Relaxed structures: TaNi6Ga

In TaNi6Ga, one Ta atom in 4 was replaced by Nb or W. All runs used one cell of 32 atoms, in which the atoms and the lattice relaxed.

TaNi6Ga (P4/mmm), relaxed in HSE06:
{"group": "P4/mmm", "cell": {"a": 3.595, "c": 7.119}, "sites": [["Ga", "1b", 0, 0, 0.5], ["Ni", "1c", 0.5, 0.5, 0], ["Ni", "1d", 0.5, 0.5, 0.5], ["Ni", "4i", 0, 0.5, 0.2515], ["Ta", "1a", 0, 0, 0]]}

TaNi6Ga (P4/mmm), relaxed in HSE12s:
{"group": "P4/mmm", "cell": {"a": 3.586, "c": 7.085}, "sites": [["Ga", "1b", 0, 0, 0.5], ["Ni", "1c", 0.5, 0.5, 0], ["Ni", "1d", 0.5, 0.5, 0.5], ["Ni", "4i", 0, 0.5, 0.2512], ["Ta", "1a", 0, 0, 0]]}

Nb substituting for Ta in TaNi6Ga (P4/mmm), 1 in 4, relaxed in r2SCAN:
{"group": "I4/mmm", "cell": {"a": 7.197, "c": 14.224}, "sites": [["Ga", "4d", 0, 0.5, 0.25], ["Ga", "4e", 0, 0, 0.2498], ["Nb", "2a", 0, 0, 0], ["Ni", "8f", 0.25, 0.25, 0.25], ["Ni", "8h", 0.2499, 0.2499, 0.5], ["Ni", "16n", 0, 0.2499, 0.3733], ["Ni", "16n", 0, 0.2502, 0.1267], ["Ta", "2b", 0, 0, 0.5], ["Ta", "4c", 0, 0.5, 0]]}

Nb substituting for Ta in TaNi6Ga (P4/mmm), 1 in 4, relaxed in PBEsol:
{"group": "I4/mmm", "cell": {"a": 7.174, "c": 14.206}, "sites": [["Ga", "4d", 0, 0.5, 0.25], ["Ga", "4e", 0, 0, 0.2499], ["Nb", "2a", 0, 0, 0], ["Ni", "8f", 0.25, 0.25, 0.25], ["Ni", "8h", 0.2499, 0.2499, 0], ["Ni", "16n", 0, 0.2499, 0.3734], ["Ni", "16n", 0, 0.25, 0.1265], ["Ta", "2b", 0, 0, 0.5], ["Ta", "4c", 0, 0.5, 0]]}

Nb substituting for Ta in TaNi6Ga (P4/mmm), 1 in 4, relaxed in HSE06:
{"group": "I4/mmm", "cell": {"a": 7.191, "c": 14.232}, "sites": [["Ga", "4d", 0, 0.5, 0.25], ["Ga", "4e", 0, 0, 0.2498], ["Nb", "2a", 0, 0, 0], ["Ni", "8f", 0.25, 0.25, 0.25], ["Ni", "8h", 0.2499, 0.2499, 0], ["Ni", "16n", 0, 0.2499, 0.3742], ["Ni", "16n", 0, 0.25, 0.1257], ["Ta", "2b", 0, 0, 0.5], ["Ta", "4c", 0, 0.5, 0]]}

W substituting for Ta in TaNi6Ga (P4/mmm), 1 in 4, relaxed in r2SCAN:
{"group": "I4/mmm", "cell": {"a": 7.181, "c": 14.225}, "sites": [["Ga", "4d", 0, 0.5, 0.25], ["Ga", "4e", 0, 0, 0.2511], ["Ni", "8f", 0.25, 0.25, 0.25], ["Ni", "8h", 0.2475, 0.2475, 0], ["Ni", "16n", 0, 0.2471, 0.1255], ["Ni", "16n", 0, 0.2506, 0.3738], ["Ta", "2b", 0, 0, 0.5], ["Ta", "4c", 0, 0.5, 0], ["W", "2a", 0, 0, 0]]}

W substituting for Ta in TaNi6Ga (P4/mmm), 1 in 4, relaxed in PBEsol:
{"group": "I4/mmm", "cell": {"a": 7.161, "c": 14.204}, "sites": [["Ga", "4d", 0, 0.5, 0.25], ["Ga", "4e", 0, 0, 0.251], ["Ni", "8f", 0.25, 0.25, 0.25], ["Ni", "8h", 0.2476, 0.2476, 0], ["Ni", "16n", 0, 0.2472, 0.1254], ["Ni", "16n", 0, 0.2505, 0.3739], ["Ta", "2b", 0, 0, 0.5], ["Ta", "4c", 0, 0.5, 0], ["W", "2a", 0, 0, 0]]}

W substituting for Ta in TaNi6Ga (P4/mmm), 1 in 4, relaxed in HSE06:
{"group": "I4/mmm", "cell": {"a": 7.174, "c": 14.243}, "sites": [["Ga", "4d", 0, 0.5, 0.25], ["Ga", "4e", 0, 0, 0.251], ["Ni", "8f", 0.25, 0.25, 0.25], ["Ni", "8h", 0.2474, 0.2474, 0], ["Ni", "16n", 0, 0.247, 0.1246], ["Ni", "16n", 0, 0.2505, 0.3748], ["Ta", "2b", 0, 0, 0.5], ["Ta", "4c", 0, 0.5, 0], ["W", "2a", 0, 0, 0]]}

W substituting for Ta in TaNi6Ga (P4/mmm), 1 in 4, relaxed in HSE12s:
{"group": "I4/mmm", "cell": {"a": 7.153, "c": 14.186}, "sites": [["Ga", "4d", 0, 0.5, 0.25], ["Ga", "4e", 0, 0, 0.2509], ["Ni", "8f", 0.25, 0.25, 0.25], ["Ni", "8h", 0.2475, 0.2475, 0], ["Ni", "16n", 0, 0.247, 0.1244], ["Ni", "16n", 0, 0.2505, 0.3749], ["Ta", "2b", 0, 0, 0.5], ["Ta", "4c", 0, 0.5, 0], ["W", "2a", 0, 0, 0]]}
